Relaxed structures from a DFT study of Er on Al's site in AlN (P63mc)

They can include metastable forms and reference structures, such as a clean host or a free molecule. Learned potentials proposed many of the starting structures, and made any amorphous part.

A periodic cell (Al31ErN32, charge +2), relaxed in HSE06:
64
Lattice="7.7677 2.6908 -4.9791 -1.5535 8.0724 -4.9791 7.7677 2.6908 4.9791" pbc="T T T"
N 7.77 9.819 -8.07
N 4.638 9.74 -7.833
Al 3.071 8.891 -7.397
Al 6.238 8.93 -7.414
N 7.774 6.634 -5.705
Er 7.856 4.53 -5.577
N 6.242 9.007 -5.551
N 9.389 9.046 -5.581
N 4.706 6.25 -5.534
N 3.143 8.933 -5.526
N 10.961 11.736 -5.536
Al 3.115 7.152 -4.966
Al 6.202 7.247 -4.964
Al 9.33 7.273 -4.975
Al 4.68 9.78 -5.022
Al 7.799 9.861 -5.016
Al 10.894 9.932 -4.943
Al 4.615 4.56 -4.72
Al 12.484 12.492 -4.725
N 6.308 3.652 -4.504
N 7.472 4.32 -3.243
N 1.569 4.511 -3.154
N 10.839 4.474 -3.057
N 9.283 7.113 -3.084
N 3.099 7.219 -3.076
N 6.168 7.205 -3.07
N 12.376 7.199 -3.128
N 7.78 9.81 -3.134
N 10.855 9.829 -3.054
N 4.659 9.87 -3.098
N 13.939 9.876 -3.134
N 4.524 4.54 -2.834
Al 9.311 3.508 -2.552
Al -0.006 3.767 -2.601
Al 7.683 6.29 -2.561
Al 3.014 3.561 -2.45
Al 1.589 6.289 -2.495
Al 10.875 6.27 -2.482
Al 9.319 8.917 -2.492
Al 3.117 8.995 -2.462
Al 6.207 9.004 -2.479
Al 12.423 8.959 -2.472
Al 6.023 3.485 -2.388
Al 4.615 6.348 -2.429
N 1.867 0.714 -0.718
N 7.774 6.261 -0.652
N 3.034 3.548 -0.564
N 9.333 3.612 -0.64
N 4.652 6.346 -0.564
N 10.977 6.295 -0.578
N 9.374 8.901 -0.61
N 6.222 9.02 -0.574
N 6.194 3.606 -0.383
Al 4.534 4.563 -0.077
Al 9.371 7.148 -0.054
Al 3.183 1.76 0.03
Al 7.846 4.526 -0.036
Al 10.933 4.509 -0.03
Al 6.212 7.199 -0.034
Al 7.849 9.791 -0.01
Al 6.175 3.602 1.737
N 10.926 4.492 1.854
N 7.808 4.507 1.979
Al 9.484 3.483 2.384

A periodic cell (Al31ErN32, charge -2), relaxed in HSE06:
64
Lattice="7.7677 2.6908 -4.9791 -1.5535 8.0724 -4.9791 7.7677 2.6908 4.9791" pbc="T T T"
N 4.7 9.857 -8.074
N 7.775 9.86 -8.032
Al 6.242 8.942 -7.456
N 7.7 6.657 -5.584
N 3.169 8.96 -5.585
N 9.359 9.028 -5.563
N 6.19 9.057 -5.566
N 10.889 11.61 -5.602
N 4.666 6.265 -5.548
Er 7.849 4.537 -5.193
Al 3.102 7.165 -4.997
Al 9.32 7.247 -4.975
Al 4.657 9.899 -4.985
Al 7.774 9.888 -4.957
Al 10.901 9.866 -4.963
Al 12.407 12.52 -4.987
Al 6.149 7.287 -4.947
N 1.576 4.591 -3.163
N 4.597 4.455 -3.058
N 10.88 4.476 -3.072
N 3.106 7.178 -3.101
N 9.295 7.2 -3.075
N 12.378 7.191 -3.091
N 4.64 9.829 -3.103
N 14.015 9.847 -3.071
N 7.768 9.907 -3.08
N 10.911 9.851 -3.07
N 6.18 7.199 -3.05
N 7.76 4.5 -2.937
Al 6.174 3.585 -2.495
Al 9.317 3.584 -2.469
Al 1.565 6.297 -2.482
Al 4.64 6.252 -2.495
Al 7.745 6.302 -2.469
Al 10.843 6.283 -2.515
Al 3.11 8.946 -2.5
Al 6.229 9.007 -2.484
Al 9.313 9.007 -2.499
Al 12.474 8.96 -2.474
Al 10.922 11.646 -2.504
Al 0.194 3.52 -2.447
Al 2.898 3.458 -2.406
N 13.763 6.156 -0.676
N 1.844 0.654 -0.602
N 6.166 3.589 -0.61
N 9.329 3.592 -0.581
N 10.833 6.247 -0.629
N 4.67 6.284 -0.593
N 7.756 6.285 -0.576
N 9.371 8.907 -0.625
N 6.225 8.964 -0.58
N 3.119 3.603 -0.5
Al 3.166 1.767 -0.005
Al 4.655 4.505 0.002
Al 7.733 4.467 -0.031
Al 10.907 4.464 -0.04
Al 12.349 7.139 0.026
Al 6.22 7.168 0.03
Al 9.327 7.157 -0.026
Al 7.836 9.756 0.027
N 7.623 4.399 1.843
N 11 4.441 1.803
Al 6.109 3.537 2.435
Al 9.368 3.789 2.528

A periodic cell (Al31ErN32, charge -4, net moment 2 μB), relaxed in HSE06:
64
Lattice="7.7677 2.6908 -4.9791 -1.5535 8.0724 -4.9791 7.7677 2.6908 4.9791" pbc="T T T"
N 4.613 9.84 -7.968
N 7.8 9.675 -7.8
Al 6.178 8.946 -7.409
Al 3.029 8.984 -7.397
N 7.706 6.548 -5.69
N 4.619 6.301 -5.528
N 9.419 8.908 -5.496
N 3.066 8.98 -5.491
N 6.127 8.993 -5.534
N 10.975 11.605 -5.496
Al 7.792 9.796 -5.102
Al 6.182 7.22 -4.97
Er 7.945 4.382 -4.946
Al 9.325 7.062 -4.912
Al 3.05 7.208 -4.92
Al 4.604 9.861 -4.934
Al 10.9 9.851 -4.91
Al 12.527 12.609 -4.912
Al -0.021 7.374 -4.843
N 7.761 9.79 -3.224
N 1.585 4.452 -3.067
N 4.665 4.484 -3.07
N 6.217 7.171 -3.07
N 12.386 7.237 -3.089
N 4.704 9.854 -3.067
N 13.906 9.871 -3.089
N 3.127 7.163 -3.023
N 9.32 7.23 -2.99
N 10.846 9.883 -3.011
N 11.055 4.551 -2.821
Al 9.389 3.547 -2.652
N 7.714 4.515 -2.621
Al 3.115 3.543 -2.483
Al 4.683 6.265 -2.466
Al 6.256 8.984 -2.483
Al 6.184 3.556 -2.405
Al 1.606 6.197 -2.387
Al 7.78 6.32 -2.405
Al 10.876 6.32 -2.43
Al 3.203 8.963 -2.388
Al 9.268 9.029 -2.419
Al 12.393 8.989 -2.447
N 1.791 0.759 -1.095
N 13.717 6.195 -0.71
N 3.148 3.573 -0.608
N 4.677 6.269 -0.575
N 10.81 6.341 -0.556
N 6.247 8.941 -0.607
N 6.149 3.56 -0.515
N 9.378 3.554 -0.544
N 7.758 6.348 -0.516
N 9.291 8.998 -0.513
Al 7.769 4.484 -0.182
Al 10.946 4.498 -0.123
Al 4.626 4.482 0.015
Al 6.198 7.206 0.015
Al 9.297 7.226 0.044
Al 12.373 7.18 0.009
Al 2.925 1.712 0.136
N 7.709 4.518 1.8
N 10.937 4.528 1.755
Al 9.338 3.578 2.144
Al 6.166 3.594 2.439
Al 7.737 6.316 2.439

A periodic cell (Al31ErN32, charge -3, net moment 1 μB), relaxed in HSE06:
64
Lattice="7.7677 2.6908 -4.9791 -1.5535 8.0724 -4.9791 7.7677 2.6908 4.9791" pbc="T T T"
N 4.628 9.857 -7.985
N 7.805 9.716 -7.85
Al 3.044 8.984 -7.401
Al 6.191 8.961 -7.417
N 7.753 6.546 -5.642
N 4.655 6.281 -5.522
N 9.411 8.948 -5.515
N 3.091 8.973 -5.496
N 6.144 8.991 -5.545
N 10.938 11.593 -5.515
Er 7.926 4.392 -5.108
Al 7.782 9.82 -5.097
Al 4.609 4.471 -4.946
Al 3.083 7.189 -4.936
Al 6.199 7.226 -4.946
Al 9.339 7.159 -4.914
Al -0.001 7.339 -4.863
Al 4.622 9.86 -4.934
Al 10.899 9.852 -4.907
Al 12.451 12.55 -4.913
N 7.763 9.782 -3.221
N 1.584 4.461 -3.062
N 12.389 7.22 -3.071
N 4.696 9.851 -3.062
N 13.922 9.877 -3.071
N 4.641 4.483 -3.047
N 3.13 7.161 -3.037
N 6.205 7.192 -3.047
N 9.313 7.207 -3.007
N 10.856 9.876 -3.008
N 11.024 4.527 -2.871
Al 9.315 3.591 -2.693
N 7.666 4.544 -2.716
Al 3.103 3.543 -2.47
Al -0.018 3.648 -2.52
Al 4.678 6.268 -2.457
Al 6.25 8.994 -2.47
Al 6.174 3.577 -2.405
Al 1.605 6.223 -2.411
Al 7.756 6.318 -2.404
Al 10.87 6.301 -2.438
Al 3.181 8.952 -2.411
Al 9.276 9.015 -2.422
Al 12.407 8.981 -2.44
N 1.868 0.714 -1.087
N 13.742 6.156 -0.662
N 3.111 3.563 -0.576
N 4.675 6.269 -0.558
N 10.82 6.327 -0.566
N 6.237 8.976 -0.576
N 6.153 3.567 -0.507
N 9.34 3.576 -0.548
N 7.755 6.341 -0.507
N 9.309 8.979 -0.518
Al 7.753 4.492 -0.107
Al 10.921 4.494 -0.119
Al 4.622 4.476 0.028
Al 6.201 7.212 0.028
Al 9.307 7.211 0.045
Al 2.965 1.711 0.116
N 10.945 4.53 1.757
N 7.72 4.512 1.882
Al 9.371 3.558 2.157
Al 6.153 3.572 2.459

A periodic cell (Al31ErN32), relaxed in DD-RSH-CAM:
64
Lattice="7.7677 2.6908 -4.9791 -1.5535 8.0724 -4.9791 7.7677 2.6908 4.9791" pbc="T T T"
N 4.659 9.883 -8.057
N 7.776 9.872 -8.05
Al 3.119 8.969 -7.46
Al 6.211 8.988 -7.468
N 7.761 6.542 -5.656
N 4.678 6.268 -5.558
N 3.164 8.959 -5.569
N 6.204 9.023 -5.575
N 9.347 9.005 -5.57
N 10.856 11.619 -5.57
Er 7.767 4.484 -5.038
Al 3.118 7.168 -4.983
Al 6.197 7.249 -4.98
Al 9.329 7.237 -4.982
Al 4.669 9.872 -4.965
Al 7.777 9.854 -4.975
Al 10.877 9.864 -4.966
Al 12.379 12.518 -4.982
N 1.573 4.498 -3.086
N 4.66 4.481 -3.07
N 10.873 4.474 -3.071
N 3.111 7.173 -3.089
N 6.215 7.176 -3.07
N 9.305 7.167 -3.078
N 12.389 7.191 -3.091
N 4.658 9.841 -3.086
N 7.772 9.834 -3.092
N 10.872 9.867 -3.067
N 13.948 9.891 -3.091
N 7.766 4.485 -2.838
Al 3.104 3.584 -2.483
Al -0.008 3.66 -2.529
Al 1.567 6.283 -2.483
Al 4.659 6.278 -2.494
Al 10.857 6.271 -2.489
Al 3.109 8.955 -2.483
Al 6.215 8.973 -2.483
Al 9.327 8.958 -2.482
Al 12.424 8.971 -2.48
Al 6.193 3.582 -2.412
Al 9.338 3.577 -2.409
Al 7.76 6.299 -2.412
N 1.788 0.761 -0.678
N 13.749 6.151 -0.677
N 3.09 3.577 -0.582
N 4.654 6.281 -0.595
N 10.823 6.259 -0.596
N 9.357 8.924 -0.59
N 6.215 8.988 -0.581
N 6.184 3.593 -0.522
N 9.331 3.581 -0.52
N 7.748 6.302 -0.522
Al 3.178 1.768 0
Al 4.631 4.498 0.008
Al 7.76 4.489 0.02
Al 10.889 4.481 0.005
Al 6.187 7.193 0.008
Al 9.32 7.164 0.014
Al 12.355 7.153 -0.001
Al 7.825 9.818 -0.001
N 10.905 4.496 1.887
N 7.763 4.487 1.984
Al 6.147 3.557 2.45
Al 9.383 3.551 2.446

A periodic cell (Al31ErN32, charge -1, net moment 1 μB), relaxed in DD-RSH-CAM:
64
Lattice="7.7677 2.6908 -4.9791 -1.5535 8.0724 -4.9791 7.7677 2.6908 4.9791" pbc="T T T"
N 7.803 9.846 -8.005
N 4.642 9.857 -8.016
Al 3.107 8.962 -7.459
Al 6.215 8.988 -7.468
N 7.766 6.546 -5.665
N 4.655 6.28 -5.571
N 3.164 8.959 -5.567
N 6.21 9.018 -5.576
N 9.371 9.004 -5.566
N 10.905 11.643 -5.563
Er 7.77 4.404 -5.043
Al -0.065 7.192 -4.956
Al 3.088 7.174 -4.984
Al 6.199 7.235 -5.003
Al 9.329 7.234 -4.987
Al 7.791 9.85 -4.995
Al 4.673 9.868 -4.984
Al 10.895 9.882 -4.971
Al 12.5 12.582 -4.961
N 1.581 4.491 -3.09
N 4.667 4.476 -3.088
N 10.879 4.475 -3.076
N 3.12 7.175 -3.088
N 6.217 7.157 -3.106
N 9.303 7.176 -3.081
N 12.377 7.198 -3.12
N 4.663 9.843 -3.111
N 7.768 9.834 -3.116
N 10.861 9.864 -3.069
N 13.947 9.884 -3.1
N 7.774 4.503 -2.817
Al 3.111 3.577 -2.497
Al -0.004 3.655 -2.529
Al 1.583 6.274 -2.478
Al 4.668 6.274 -2.508
Al 10.852 6.277 -2.496
Al 3.127 8.962 -2.472
Al 6.215 8.95 -2.515
Al 9.309 8.969 -2.467
Al 12.414 8.973 -2.491
Al 6.211 3.57 -2.433
Al 9.335 3.566 -2.424
Al 7.761 6.303 -2.419
N 1.838 0.789 -0.739
N 13.693 6.179 -0.74
N 6.216 8.89 -0.652
N 3.097 3.579 -0.595
N 4.653 6.266 -0.61
N 10.803 6.274 -0.607
N 9.31 8.951 -0.575
N 6.189 3.591 -0.535
N 9.352 3.579 -0.531
N 7.754 6.289 -0.526
Al 3.186 1.774 -0.011
Al 4.632 4.495 -0.012
Al 7.773 4.483 -0.002
Al 10.919 4.489 -0.017
Al 6.19 7.163 -0.008
Al 9.302 7.186 0.009
Al 12.341 7.164 -0.023
N 10.913 4.501 1.859
N 7.764 4.487 1.957
Al 6.139 3.564 2.416
Al 9.39 3.558 2.413

A periodic cell (Al31ErN32, charge -2), relaxed in DD-RSH-CAM:
64
Lattice="7.7677 2.6908 -4.9791 -1.5535 8.0724 -4.9791 7.7677 2.6908 4.9791" pbc="T T T"
N 4.698 9.86 -8.076
N 7.775 9.861 -8.032
Al 6.24 8.945 -7.457
N 7.701 6.663 -5.586
N 3.169 8.96 -5.587
N 9.359 9.027 -5.565
N 6.189 9.058 -5.567
N 10.888 11.609 -5.602
N 4.667 6.266 -5.55
Er 7.849 4.537 -5.191
Al 3.104 7.165 -4.997
Al 9.32 7.249 -4.975
Al 4.657 9.897 -4.986
Al 7.774 9.886 -4.957
Al 10.899 9.865 -4.965
Al 12.403 12.519 -4.989
Al 6.152 7.29 -4.95
N 1.576 4.591 -3.162
N 4.603 4.457 -3.061
N 10.88 4.475 -3.072
N 3.107 7.179 -3.102
N 6.182 7.198 -3.051
N 9.296 7.197 -3.075
N 12.377 7.191 -3.091
N 4.639 9.828 -3.104
N 7.769 9.9 -3.082
N 10.909 9.851 -3.072
N 14.009 9.852 -3.073
N 7.761 4.499 -2.923
Al 6.174 3.585 -2.489
Al 9.319 3.584 -2.462
Al 1.565 6.297 -2.484
Al 4.641 6.253 -2.496
Al 7.746 6.302 -2.462
Al 10.844 6.282 -2.514
Al 3.111 8.946 -2.5
Al 6.228 9.005 -2.485
Al 9.314 9.003 -2.498
Al 12.471 8.961 -2.476
Al 10.921 11.646 -2.506
Al 0.191 3.525 -2.448
Al 2.898 3.458 -2.406
N 13.758 6.152 -0.683
N 1.849 0.652 -0.604
N 6.164 3.588 -0.606
N 9.33 3.591 -0.575
N 10.831 6.247 -0.627
N 4.669 6.284 -0.594
N 7.755 6.287 -0.571
N 9.373 8.906 -0.625
N 6.225 8.966 -0.581
N 3.12 3.603 -0.501
Al 3.168 1.766 -0.006
Al 4.654 4.505 0.003
Al 7.732 4.466 -0.03
Al 10.907 4.464 -0.038
Al 12.349 7.137 0.023
Al 6.218 7.17 0.03
Al 9.327 7.159 -0.024
Al 7.839 9.758 0.025
N 7.623 4.399 1.845
N 11.001 4.441 1.804
Al 6.108 3.536 2.431
Al 9.371 3.785 2.526

A periodic cell (Al31ErN32, charge +1, net moment 1 μB), relaxed in DD-RSH-CAM:
64
Lattice="7.7677 2.6908 -4.9791 -1.5535 8.0724 -4.9791 7.7677 2.6908 4.9791" pbc="T T T"
N 4.672 9.888 -8.045
N 7.786 9.873 -8.045
Al 3.117 8.972 -7.452
Al 6.232 8.987 -7.456
N 4.693 6.271 -5.554
N 7.777 6.502 -5.631
N 3.157 8.967 -5.567
N 6.219 9.015 -5.569
N 9.348 9.002 -5.566
N 10.861 11.633 -5.574
Er 7.688 4.442 -5.086
Al 0.07 7.138 -4.965
Al 3.121 7.183 -4.978
Al 9.34 7.231 -4.97
Al 6.213 7.251 -4.964
Al 4.676 9.86 -4.978
Al 7.785 9.862 -4.97
Al 10.877 9.857 -4.961
Al 4.513 4.522 -4.931
Al 12.398 12.421 -4.932
N 1.579 4.498 -3.086
N 4.671 4.489 -3.059
N 10.882 4.481 -3.067
N 3.12 7.175 -3.086
N 6.225 7.184 -3.063
N 9.314 7.174 -3.072
N 12.39 7.198 -3.097
N 4.664 9.837 -3.093
N 7.781 9.845 -3.083
N 10.884 9.875 -3.065
N 13.965 9.894 -3.085
N 7.766 4.484 -2.89
Al 3.105 3.585 -2.472
Al 0.005 3.665 -2.52
Al 1.576 6.286 -2.479
Al 4.67 6.296 -2.483
Al 10.858 6.275 -2.497
Al 3.11 8.955 -2.494
Al 6.228 8.977 -2.482
Al 9.336 8.963 -2.48
Al 12.434 8.98 -2.483
Al 6.205 3.589 -2.396
Al 9.342 3.583 -2.425
Al 7.771 6.297 -2.429
N 1.754 0.794 -0.651
N 13.617 6.069 -0.725
N 3.101 3.585 -0.579
N 4.664 6.295 -0.589
N 10.836 6.261 -0.598
N 9.366 8.937 -0.587
N 6.229 8.995 -0.576
N 6.197 3.596 -0.506
N 9.335 3.588 -0.528
N 7.761 6.295 -0.532
Al 3.171 1.784 0.009
Al 4.631 4.51 -0.004
Al 7.777 4.493 0.018
Al 10.885 4.482 0.01
Al 6.208 7.185 0.011
Al 9.316 7.174 0.013
N 10.906 4.499 1.892
N 7.761 4.484 2.005
Al 6.148 3.558 2.321
Al 9.392 3.555 2.458

A periodic cell (Al31ErN32, charge +2), relaxed in DD-RSH-CAM:
64
Lattice="7.7677 2.6908 -4.9791 -1.5535 8.0724 -4.9791 7.7677 2.6908 4.9791" pbc="T T T"
N 7.771 9.818 -8.07
N 4.637 9.738 -7.833
Al 3.074 8.889 -7.397
Al 6.237 8.931 -7.413
N 7.773 6.641 -5.708
Er 7.858 4.531 -5.569
N 6.241 9.008 -5.552
N 9.387 9.046 -5.58
N 4.706 6.25 -5.532
N 3.146 8.933 -5.528
N 10.96 11.734 -5.534
Al 3.114 7.153 -4.965
Al 6.203 7.25 -4.966
Al 9.328 7.274 -4.977
Al 4.68 9.779 -5.025
Al 7.798 9.859 -5.014
Al 10.893 9.93 -4.943
Al 4.612 4.562 -4.716
Al 12.483 12.489 -4.72
N 6.304 3.65 -4.5
N 7.466 4.318 -3.235
N 1.567 4.511 -3.152
N 10.843 4.473 -3.06
N 9.284 7.116 -3.086
N 3.1 7.218 -3.075
N 6.167 7.207 -3.07
N 12.377 7.198 -3.133
N 7.781 9.81 -3.133
N 10.856 9.829 -3.055
N 4.66 9.871 -3.104
N 13.939 9.877 -3.133
N 4.521 4.54 -2.835
Al -0.007 3.77 -2.602
Al 7.682 6.302 -2.554
Al 9.321 3.502 -2.546
Al 3.014 3.562 -2.45
Al 1.59 6.289 -2.493
Al 10.876 6.27 -2.483
Al 9.321 8.919 -2.49
Al 3.121 8.995 -2.462
Al 6.207 9.006 -2.48
Al 12.423 8.957 -2.473
Al 6.02 3.483 -2.396
Al 4.615 6.347 -2.428
N 1.874 0.71 -0.721
N 3.033 3.549 -0.566
N 9.334 3.612 -0.637
N 4.65 6.345 -0.566
N 7.773 6.262 -0.649
N 10.973 6.294 -0.577
N 9.375 8.9 -0.609
N 6.222 9.02 -0.572
N 6.192 3.604 -0.386
Al 4.533 4.562 -0.078
Al 9.37 7.15 -0.051
Al 3.186 1.758 0.027
Al 7.845 4.526 -0.041
Al 10.935 4.51 -0.027
Al 6.208 7.198 -0.031
Al 7.851 9.791 -0.011
Al 6.175 3.601 1.723
N 10.926 4.491 1.856
N 7.806 4.507 1.973
Al 9.487 3.482 2.384

A periodic cell (Al31ErN32, charge -4, net moment 2 μB), relaxed in DD-RSH-CAM:
64
Lattice="7.7677 2.6908 -4.9791 -1.5535 8.0724 -4.9791 7.7677 2.6908 4.9791" pbc="T T T"
N 4.614 9.842 -7.968
N 7.8 9.675 -7.8
Al 6.181 8.947 -7.408
Al 3.033 8.984 -7.399
N 7.707 6.56 -5.694
N 4.62 6.301 -5.53
N 9.418 8.913 -5.496
N 3.07 8.979 -5.493
N 6.129 8.995 -5.534
N 10.97 11.604 -5.496
Al 7.791 9.798 -5.095
Er 7.943 4.383 -4.951
Al 6.182 7.223 -4.972
Al 9.324 7.068 -4.915
Al 3.051 7.207 -4.92
Al 4.606 9.86 -4.935
Al 10.899 9.852 -4.913
Al 12.521 12.607 -4.914
Al -0.019 7.371 -4.848
N 7.761 9.789 -3.22
N 1.585 4.455 -3.069
N 4.667 4.484 -3.071
N 6.217 7.17 -3.071
N 12.384 7.237 -3.09
N 4.702 9.853 -3.068
N 13.906 9.873 -3.09
N 3.127 7.163 -3.023
N 9.319 7.227 -2.989
N 10.847 9.882 -3.013
N 11.055 4.551 -2.822
Al 9.389 3.547 -2.649
N 7.714 4.515 -2.615
Al 3.115 3.546 -2.485
Al 4.683 6.265 -2.467
Al 6.253 8.983 -2.485
Al 6.186 3.558 -2.401
Al 1.604 6.199 -2.387
Al 7.779 6.317 -2.401
Al 10.877 6.317 -2.429
Al 3.2 8.964 -2.387
Al 9.271 9.026 -2.421
Al 12.394 8.988 -2.449
N 1.799 0.754 -1.093
N 13.707 6.189 -0.714
N 3.148 3.579 -0.61
N 4.677 6.269 -0.576
N 10.809 6.338 -0.556
N 6.242 8.938 -0.61
N 6.148 3.56 -0.513
N 9.377 3.554 -0.539
N 7.758 6.349 -0.514
N 9.294 8.996 -0.514
Al 7.768 4.484 -0.178
Al 10.944 4.497 -0.116
Al 4.627 4.483 0.015
Al 6.198 7.205 0.014
Al 9.299 7.225 0.044
Al 12.371 7.178 0.006
Al 2.928 1.713 0.13
N 7.711 4.517 1.805
N 10.938 4.528 1.759
Al 9.341 3.576 2.152
Al 6.162 3.592 2.44
Al 7.737 6.32 2.44

A periodic cell (Al31ErN32, charge -3, net moment 1 μB), relaxed in DD-RSH-CAM:
64
Lattice="7.7677 2.6908 -4.9791 -1.5535 8.0724 -4.9791 7.7677 2.6908 4.9791" pbc="T T T"
N 4.63 9.858 -7.986
N 7.806 9.715 -7.852
Al 3.048 8.983 -7.402
Al 6.194 8.962 -7.417
N 7.753 6.559 -5.647
N 4.655 6.281 -5.524
N 3.095 8.973 -5.498
N 6.146 8.994 -5.546
N 9.409 8.951 -5.514
N 10.934 11.592 -5.514
Er 7.92 4.395 -5.113
Al 7.782 9.821 -5.089
Al 3.083 7.189 -4.935
Al 6.199 7.23 -4.95
Al 9.337 7.163 -4.916
Al -0.001 7.332 -4.868
Al 4.624 9.86 -4.934
Al 10.898 9.853 -4.91
Al 12.447 12.548 -4.916
N 7.763 9.782 -3.215
N 1.584 4.464 -3.064
N 12.387 7.22 -3.073
N 4.694 9.85 -3.064
N 13.922 9.878 -3.073
N 4.644 4.483 -3.05
N 3.13 7.162 -3.037
N 6.206 7.19 -3.05
N 9.312 7.205 -3.008
N 10.857 9.876 -3.011
N 11.024 4.526 -2.872
Al 9.317 3.59 -2.687
N 7.668 4.542 -2.707
Al 3.104 3.547 -2.473
Al -0.018 3.652 -2.521
Al 4.678 6.268 -2.459
Al 6.247 8.991 -2.473
Al 6.177 3.578 -2.402
Al 1.603 6.224 -2.409
Al 7.756 6.315 -2.402
Al 10.87 6.299 -2.438
Al 3.179 8.953 -2.409
Al 9.279 9.012 -2.423
Al 12.407 8.981 -2.442
N 1.874 0.711 -1.081
N 13.731 6.15 -0.667
N 3.112 3.57 -0.579
N 4.675 6.269 -0.56
N 10.819 6.324 -0.567
N 6.231 8.971 -0.58
N 6.153 3.567 -0.505
N 9.341 3.576 -0.54
N 7.755 6.341 -0.505
N 9.312 8.976 -0.519
Al 7.754 4.492 -0.104
Al 10.92 4.493 -0.11
Al 4.623 4.477 0.027
Al 6.201 7.21 0.027
Al 9.308 7.209 0.045
Al 12.373 7.16 0.03
Al 2.97 1.714 0.111
N 10.945 4.53 1.764
N 7.721 4.511 1.887
Al 9.374 3.556 2.169
Al 6.149 3.57 2.458

A periodic cell (Al31ErN32, charge -2, net moment 2 μB), relaxed in DD-RSH-CAM:
64
Lattice="7.7677 2.6908 -4.9791 -1.5535 8.0724 -4.9791 7.7677 2.6908 4.9791" pbc="T T T"
N 4.675 9.864 -8.062
N 7.774 9.86 -8.05
Al 3.143 8.952 -7.466
Al 6.223 8.97 -7.464
N 7.755 6.732 -5.551
N 3.164 8.966 -5.572
N 9.377 9.037 -5.569
N 6.182 9.066 -5.573
N 10.87 11.598 -5.583
N 4.662 6.279 -5.515
Er 7.771 4.562 -5.232
Al 3.104 7.172 -4.98
Al 9.351 7.276 -4.952
Al 4.657 9.913 -4.965
Al 7.784 9.867 -4.98
Al 12.39 12.49 -4.975
Al 6.169 7.296 -4.946
Al 10.906 9.861 -4.947
N 1.539 4.507 -3.106
N 4.609 4.472 -3.067
N 10.877 4.476 -3.086
N 3.095 7.178 -3.09
N 9.321 7.183 -3.057
N 12.37 7.173 -3.122
N 7.796 9.844 -3.095
N 4.643 9.866 -3.086
N 13.987 9.9 -3.112
N 6.184 7.203 -3.048
N 10.923 9.845 -3.047
N 7.753 4.503 -2.926
Al 3.009 3.533 -2.459
Al 6.182 3.589 -2.489
Al 9.321 3.584 -2.484
Al 1.556 6.27 -2.482
Al 4.64 6.272 -2.497
Al 7.753 6.304 -2.469
Al 10.86 6.27 -2.499
Al 3.113 8.96 -2.49
Al 6.215 9.009 -2.49
Al 9.347 8.971 -2.478
Al -0.005 3.544 -2.433
Al 12.53 8.922 -2.441
N 1.825 0.692 -0.658
N 3.095 3.587 -0.56
N 6.168 3.597 -0.606
N 9.351 3.574 -0.605
N 13.709 6.091 -0.645
N 10.82 6.25 -0.609
N 4.666 6.28 -0.601
N 7.752 6.285 -0.577
N 9.365 8.907 -0.594
N 6.223 8.977 -0.594
Al 7.764 4.455 -0.057
Al 3.163 1.768 -0.012
Al 4.642 4.494 -0.013
Al 10.898 4.464 -0.027
Al 9.307 7.146 0.01
Al 12.351 7.142 0.011
Al 6.213 7.179 0.001
Al 7.826 9.784 0.009
N 7.772 4.366 1.801
N 10.95 4.464 1.845
Al 6.159 3.635 2.473
Al 9.385 3.618 2.46
